Relaxed structures: TiGeO4

In TiGeO4, one O atom in 24 (next to 1 Ge and 2 Ti) was replaced by N, F or Cl. All runs used one cell of 36 atoms, in which the atoms and the lattice relaxed.

TiGeO4 (Pmmm), relaxed in r2SCAN+rVV10:
{"group": "Pmmm", "cell": {"a": 2.9, "b": 6.373, "c": 6.377}, "sites": [["Ge", "1c", 0, 0, 0.5], ["Ge", "1h", 0.5, 0.5, 0.5], ["O", "2m", 0, 0.1957, 0], ["O", "2n", 0, 0.3062, 0.5], ["O", "2s", 0.5, 0, 0.3104], ["O", "2t", 0.5, 0.5, 0.2012], ["Ti", "1b", 0.5, 0, 0], ["Ti", "1e", 0, 0.5, 0]]}

N substituting for O (next to 1 Ge and 2 Ti) in TiGeO4 (Pmmm), 1 in 24, spin-polarized, relaxed in HSE06:
36
Lattice="0 6.366 0 0 0 6.3945 8.719 0 0" pbc="T T T"
Ti 2.932 3.183 0.071
Ti 8.693 3.183 0.071
O 1.453 3.183 1.305
O 4.398 3.183 1.299
O 7.228 3.183 1.299
O 1.453 0 1.974
O 4.366 0 1.972
O 7.26 0 1.972
Ge 2.91 0 3.183
Ge 5.813 0 3.19
Ge 8.715 0 3.183
O 2.922 1.945 3.177
O 8.703 1.945 3.177
O 5.813 1.952 3.219
Ge 1.453 3.183 3.196
Ge 4.363 3.183 3.222
Ge 7.262 3.183 3.222
O 2.922 4.421 3.177
O 5.813 4.414 3.219
O 8.703 4.421 3.177
O 1.453 0 4.394
O 4.358 0 4.401
O 7.267 0 4.401
N 1.453 3.183 5.098
O 4.362 3.183 5.133
O 7.263 3.183 5.133
Ti 1.453 0 6.383
Ti 4.364 0 6.379
Ti 7.261 0 6.379
O 0.009 1.247 6.382
O 2.897 1.247 6.382
O 5.813 1.233 6.383
Ti 5.813 3.183 6.38
O 0.009 5.119 6.382
O 2.897 5.119 6.382
O 5.813 5.133 6.383

N substituting for O (next to 1 Ge and 2 Ti) in TiGeO4 (Pmmm), 1 in 24, spin-polarized, relaxed in PBEsol:
36
Lattice="0 6.3936 0 0 0 6.4144 8.7356 0 0" pbc="T T T"
Ti 2.928 3.197 0.059
Ti 8.719 3.197 0.059
O 1.456 3.197 1.31
O 4.406 3.197 1.305
O 7.241 3.197 1.305
O 1.456 0 1.973
O 4.372 0 1.971
O 7.276 0 1.971
Ge 2.915 0 3.193
Ge 5.824 0 3.199
Ge 8.733 0 3.193
O 2.926 1.951 3.189
O 5.824 1.955 3.231
O 8.722 1.951 3.189
Ge 1.456 3.197 3.214
Ge 4.372 3.197 3.232
Ge 7.275 3.197 3.232
O 2.926 4.443 3.189
O 5.824 4.438 3.231
O 8.722 4.443 3.189
O 1.456 0 4.414
O 4.365 0 4.421
O 7.282 0 4.421
N 1.456 3.197 5.118
O 4.37 3.197 5.148
O 7.278 3.197 5.148
Ti 1.456 0 6.4
Ti 4.374 0 6.397
Ti 7.274 0 6.397
O 5.824 1.239 6.403
O 0.009 1.254 6.402
O 2.903 1.254 6.402
Ti 5.824 3.197 6.41
O 0.009 5.139 6.402
O 2.903 5.139 6.402
O 5.824 5.154 6.403

N substituting for O (next to 1 Ge and 2 Ti) in TiGeO4 (Pmmm), 1 in 24, spin-polarized, relaxed in r2SCAN:
36
Lattice="0 6.3816 0 0 0 6.4085 8.7417 0 0" pbc="T T T"
Ti 2.937 3.191 0.068
Ti 8.718 3.191 0.068
O 1.457 3.191 1.315
O 4.409 3.191 1.31
O 7.246 3.191 1.31
O 1.457 0 1.978
O 4.376 0 1.976
O 7.279 0 1.976
Ge 2.918 0 3.19
Ge 5.828 0 3.197
Ge 8.738 0 3.19
O 2.929 1.947 3.185
O 8.726 1.947 3.185
O 5.828 1.953 3.226
Ge 1.457 3.191 3.204
Ge 4.375 3.191 3.228
Ge 7.281 3.191 3.228
O 2.929 4.434 3.185
O 5.828 4.429 3.226
O 8.726 4.434 3.185
O 1.457 0 4.404
O 4.369 0 4.411
O 7.286 0 4.411
N 1.457 3.191 5.105
O 4.373 3.191 5.136
O 7.282 3.191 5.136
Ti 1.457 0 6.396
Ti 4.376 0 6.393
Ti 7.28 0 6.393
O 5.828 1.239 6.397
O 0.009 1.254 6.395
O 2.905 1.254 6.395
Ti 5.828 3.191 6.396
O 0.009 5.128 6.395
O 2.905 5.128 6.395
O 5.828 5.143 6.397

N substituting for O (next to 1 Ge and 2 Ti) in TiGeO4 (Pmmm), 1 in 24, spin-polarized, relaxed in r2SCAN+rVV10:
36
Lattice="0 6.3635 0 0 0 6.3907 8.7349 0 0" pbc="T T T"
Ti 2.935 3.182 0.069
Ti 8.711 3.182 0.069
O 1.456 3.182 1.314
O 4.406 3.182 1.309
O 7.24 3.182 1.309
O 1.456 0 1.97
O 4.373 0 1.968
O 7.274 0 1.968
Ge 2.915 0 3.181
Ge 5.823 0 3.188
Ge 8.731 0 3.181
O 2.927 1.939 3.176
O 5.823 1.945 3.219
O 8.72 1.939 3.176
Ge 1.456 3.182 3.195
Ge 4.372 3.182 3.219
Ge 7.275 3.182 3.219
O 2.927 4.424 3.176
O 5.823 4.419 3.219
O 8.72 4.424 3.176
O 1.456 0 4.393
O 4.365 0 4.401
O 7.281 0 4.401
N 1.456 3.182 5.091
O 4.369 3.182 5.12
O 7.277 3.182 5.12
Ti 1.456 0 6.378
Ti 4.372 0 6.375
Ti 7.274 0 6.375
O 5.823 1.237 6.379
O 0.009 1.252 6.377
O 2.903 1.252 6.377
Ti 5.823 3.182 6.377
O 0.009 5.112 6.377
O 2.903 5.112 6.377
O 5.823 5.126 6.379

F substituting for O (next to 1 Ge and 2 Ti) in TiGeO4 (Pmmm), 1 in 24, spin-polarized, relaxed in HSE06:
36
Lattice="0 6.3739 0 0 0 6.4433 8.6868 0 0" pbc="T T T"
O 5.791 1.233 0.003
O 5.791 5.141 0.003
Ti 3.031 3.187 0.073
Ti 8.551 3.187 0.073
O 1.448 3.187 1.217
O 4.304 3.187 1.36
O 7.279 3.187 1.36
O 1.448 0 1.996
O 4.336 0 2.003
O 7.247 0 2.003
Ge 1.448 3.187 3.037
Ge 0.008 0 3.218
Ge 2.887 0 3.218
Ge 5.791 0 3.22
O 0.031 1.963 3.227
O 2.864 1.963 3.227
O 5.791 1.956 3.237
O 0.031 4.411 3.227
O 2.864 4.411 3.227
O 5.791 4.418 3.237
Ge 4.337 3.187 3.267
Ge 7.245 3.187 3.267
O 1.448 0 4.438
O 4.335 0 4.434
O 7.247 0 4.434
F 1.448 3.187 5.146
O 4.294 3.187 5.127
O 7.288 3.187 5.127
Ti 1.448 0 6.429
Ti 4.344 0 6.438
Ti 7.238 0 6.438
O 0.005 1.247 6.43
O 2.891 1.247 6.43
Ti 5.791 3.187 6.437
O 0.005 5.127 6.43
O 2.891 5.127 6.43

F substituting for O (next to 1 Ge and 2 Ti) in TiGeO4 (Pmmm), 1 in 24, spin-polarized, relaxed in PBEsol:
36
Lattice="0 6.3897 0 0 0 6.4601 8.7168 0 0" pbc="T T T"
O 5.811 1.248 0.005
O 5.811 5.142 0.005
Ti 3.025 3.195 0.073
Ti 8.597 3.195 0.073
O 1.453 3.195 1.232
O 4.352 3.195 1.344
O 7.271 3.195 1.344
O 1.453 0 1.993
O 4.349 0 1.998
O 7.273 0 1.998
Ge 1.453 3.195 3.062
Ge 0.006 0 3.227
Ge 2.899 0 3.227
Ge 5.811 0 3.228
O 0.025 1.966 3.244
O 2.881 1.966 3.244
O 5.811 1.954 3.241
O 0.025 4.424 3.244
O 2.881 4.424 3.244
O 5.811 4.436 3.241
Ge 4.358 3.195 3.266
Ge 7.264 3.195 3.266
O 1.453 0 4.456
O 4.351 0 4.455
O 7.271 0 4.455
F 1.453 3.195 5.155
O 4.352 3.195 5.158
O 7.27 3.195 5.158
Ti 1.453 0 6.444
O 0.005 1.257 6.442
O 2.9 1.257 6.442
Ti 5.811 3.195 6.44
O 0.005 5.132 6.442
O 2.9 5.132 6.442
Ti 4.357 0 6.455
Ti 7.265 0 6.455

F substituting for O (next to 1 Ge and 2 Ti) in TiGeO4 (Pmmm), 1 in 24, spin-polarized, relaxed in r2SCAN:
36
Lattice="0 6.3832 0 0 0 6.4517 8.7103 0 0" pbc="T T T"
O 5.807 1.242 0.004
O 5.807 5.141 0.004
Ti 3.034 3.192 0.074
Ti 8.58 3.192 0.074
O 1.452 3.192 1.234
O 4.341 3.192 1.363
O 7.273 3.192 1.363
O 1.452 0 1.996
O 4.346 0 2.002
O 7.268 0 2.002
Ge 1.452 3.192 3.056
Ge 0.007 0 3.222
Ge 2.896 0 3.222
Ge 5.807 0 3.224
O 0.028 1.963 3.236
O 2.876 1.963 3.236
O 5.807 1.951 3.24
O 0.028 4.42 3.236
O 2.876 4.42 3.236
O 5.807 4.432 3.24
Ge 4.353 3.192 3.267
Ge 7.26 3.192 3.267
O 1.452 0 4.444
O 4.347 0 4.442
O 7.267 0 4.442
F 1.452 3.192 5.141
O 4.334 3.192 5.132
O 7.279 3.192 5.132
Ti 1.452 0 6.436
Ti 4.354 0 6.445
Ti 7.26 0 6.445
O 0.005 1.253 6.434
O 2.899 1.253 6.434
Ti 5.807 3.192 6.44
O 0.005 5.13 6.434
O 2.899 5.13 6.434

F substituting for O (next to 1 Ge and 2 Ti) in TiGeO4 (Pmmm), 1 in 24, spin-polarized, relaxed in r2SCAN+rVV10:
36
Lattice="0 6.3641 0 0 0 6.432 8.7034 0 0" pbc="T T T"
O 5.802 1.24 0.004
O 5.802 5.124 0.004
Ti 3.031 3.182 0.074
Ti 8.574 3.182 0.074
O 1.451 3.182 1.233
O 4.339 3.182 1.363
O 7.265 3.182 1.363
O 1.451 0 1.988
O 4.342 0 1.994
O 7.263 0 1.994
Ge 1.451 3.182 3.053
Ge 0.007 0 3.213
Ge 2.894 0 3.213
Ge 5.802 0 3.213
O 5.802 1.942 3.23
O 0.028 1.955 3.228
O 2.873 1.955 3.228
O 0.028 4.409 3.228
O 2.873 4.409 3.228
O 5.802 4.422 3.23
Ge 4.35 3.182 3.255
Ge 7.254 3.182 3.255
O 1.451 0 4.432
O 4.344 0 4.43
O 7.261 0 4.43
F 1.451 3.182 5.121
O 4.332 3.182 5.115
O 7.273 3.182 5.115
Ti 1.451 0 6.417
Ti 4.351 0 6.425
Ti 7.254 0 6.425
O 0.005 1.251 6.412
O 2.896 1.251 6.412
Ti 5.802 3.182 6.42
O 0.005 5.113 6.412
O 2.896 5.113 6.412

Cl substituting for O (next to 1 Ge and 2 Ti) in TiGeO4 (Pmmm), 1 in 24, spin-polarized, relaxed in HSE06:
36
Lattice="0 6.3678 0 0 0 6.5571 8.7533 0 0" pbc="T T T"
Ti 1.459 0 0.016
Ti 4.382 0 0.028
Ti 7.289 0 0.028
O 2.93 1.236 0.046
O 8.741 1.236 0.046
O 2.93 5.132 0.046
O 8.741 5.132 0.046
Ti 3.158 3.184 0.159
Ti 8.513 3.184 0.159
O 1.459 3.184 1.173
O 4.437 3.184 1.418
O 7.234 3.184 1.418
O 1.459 0 2.036
O 4.403 0 2.048
O 7.268 0 2.048
Ge 1.459 3.184 2.935
O 2.922 1.956 3.171
O 8.749 1.956 3.171
O 2.922 4.412 3.171
O 8.749 4.412 3.171
Ge 2.922 0 3.264
Ge 5.836 0 3.308
Ge 8.749 0 3.264
Ge 4.381 3.184 3.344
Ge 7.29 3.184 3.344
O 5.836 1.957 3.354
O 5.836 4.411 3.354
O 1.459 0 4.507
O 4.352 0 4.513
O 7.319 0 4.513
Cl 1.459 3.184 5.14
O 4.323 3.184 5.24
O 7.348 3.184 5.24
O 5.836 1.233 6.55
Ti 5.836 3.184 6.539
O 5.836 5.135 6.55

Cl substituting for O (next to 1 Ge and 2 Ti) in TiGeO4 (Pmmm), 1 in 24, spin-polarized, relaxed in PBEsol:
36
Lattice="0 6.3805 0 0 0 6.5692 8.7936 0 0" pbc="T T T"
Ti 1.466 0 0.007
Ti 4.4 0 0.026
Ti 7.325 0 0.026
O 2.942 1.242 0.045
O 8.783 1.242 0.045
O 2.942 5.138 0.045
O 8.783 5.138 0.045
Ti 3.167 3.19 0.161
Ti 8.558 3.19 0.161
O 1.466 3.19 1.172
O 4.489 3.19 1.413
O 7.235 3.19 1.413
O 1.466 0 2.033
O 4.425 0 2.039
O 7.3 0 2.039
Ge 1.466 3.19 2.943
O 2.94 1.956 3.176
O 8.785 1.956 3.176
O 2.94 4.424 3.176
O 8.785 4.424 3.176
Ge 2.936 0 3.269
Ge 5.862 0 3.314
Ge 8.789 0 3.269
Ge 4.406 3.19 3.347
Ge 7.319 3.19 3.347
O 5.862 1.953 3.364
O 5.862 4.428 3.364
O 1.466 0 4.528
O 4.371 0 4.532
O 7.354 0 4.532
Cl 1.466 3.19 5.156
O 4.373 3.19 5.265
O 7.352 3.19 5.265
O 5.862 1.242 6.556
Ti 5.862 3.19 6.554
O 5.862 5.139 6.556

Cl substituting for O (next to 1 Ge and 2 Ti) in TiGeO4 (Pmmm), 1 in 24, spin-polarized, relaxed in r2SCAN:
36
Lattice="0 6.3766 0 0 0 6.5666 8.7856 0 0" pbc="T T T"
Ti 1.464 0 0.011
Ti 4.397 0 0.025
Ti 7.317 0 0.025
O 2.941 1.241 0.048
O 8.773 1.241 0.048
O 2.941 5.135 0.048
O 8.773 5.135 0.048
Ti 3.166 3.188 0.163
Ti 8.548 3.188 0.163
O 1.464 3.188 1.185
O 4.477 3.188 1.424
O 7.237 3.188 1.424
O 1.464 0 2.039
O 4.421 0 2.046
O 7.293 0 2.046
Ge 1.464 3.188 2.946
O 2.937 1.955 3.174
O 8.778 1.955 3.174
O 2.937 4.422 3.174
O 8.778 4.422 3.174
Ge 2.934 0 3.267
Ge 5.857 0 3.311
Ge 8.78 0 3.267
Ge 4.401 3.188 3.346
Ge 7.313 3.188 3.346
O 5.857 1.953 3.361
O 5.857 4.424 3.361
O 1.464 0 4.517
O 4.367 0 4.522
O 7.347 0 4.522
Cl 1.464 3.188 5.148
O 4.358 3.188 5.246
O 7.356 3.188 5.246
Ti 5.857 3.188 6.547
O 5.857 1.241 6.553
O 5.857 5.136 6.553

Cl substituting for O (next to 1 Ge and 2 Ti) in TiGeO4 (Pmmm), 1 in 24, spin-polarized, relaxed in r2SCAN+rVV10:
36
Lattice="0 6.3572 0 0 0 6.5464 8.779 0 0" pbc="T T T"
Ti 1.463 0 0.009
Ti 4.393 0 0.021
Ti 7.312 0 0.021
O 2.938 1.24 0.048
O 8.767 1.24 0.048
O 2.938 5.118 0.048
O 8.767 5.118 0.048
Ti 3.164 3.179 0.165
Ti 8.541 3.179 0.165
O 1.463 3.179 1.182
O 4.476 3.179 1.424
O 7.229 3.179 1.424
O 1.463 0 2.03
O 4.418 0 2.038
O 7.287 0 2.038
Ge 1.463 3.179 2.939
O 2.934 1.947 3.164
O 8.771 1.947 3.164
O 2.934 4.411 3.164
O 8.771 4.411 3.164
Ge 2.931 0 3.255
Ge 5.853 0 3.3
Ge 8.774 0 3.255
Ge 4.398 3.179 3.336
Ge 7.307 3.179 3.336
O 5.853 1.944 3.353
O 5.853 4.413 3.353
O 1.463 0 4.505
O 4.362 0 4.511
O 7.343 0 4.511
Cl 1.463 3.179 5.133
O 4.354 3.179 5.228
O 7.351 3.179 5.228
O 5.853 1.239 6.532
Ti 5.853 3.179 6.527
O 5.853 5.119 6.532
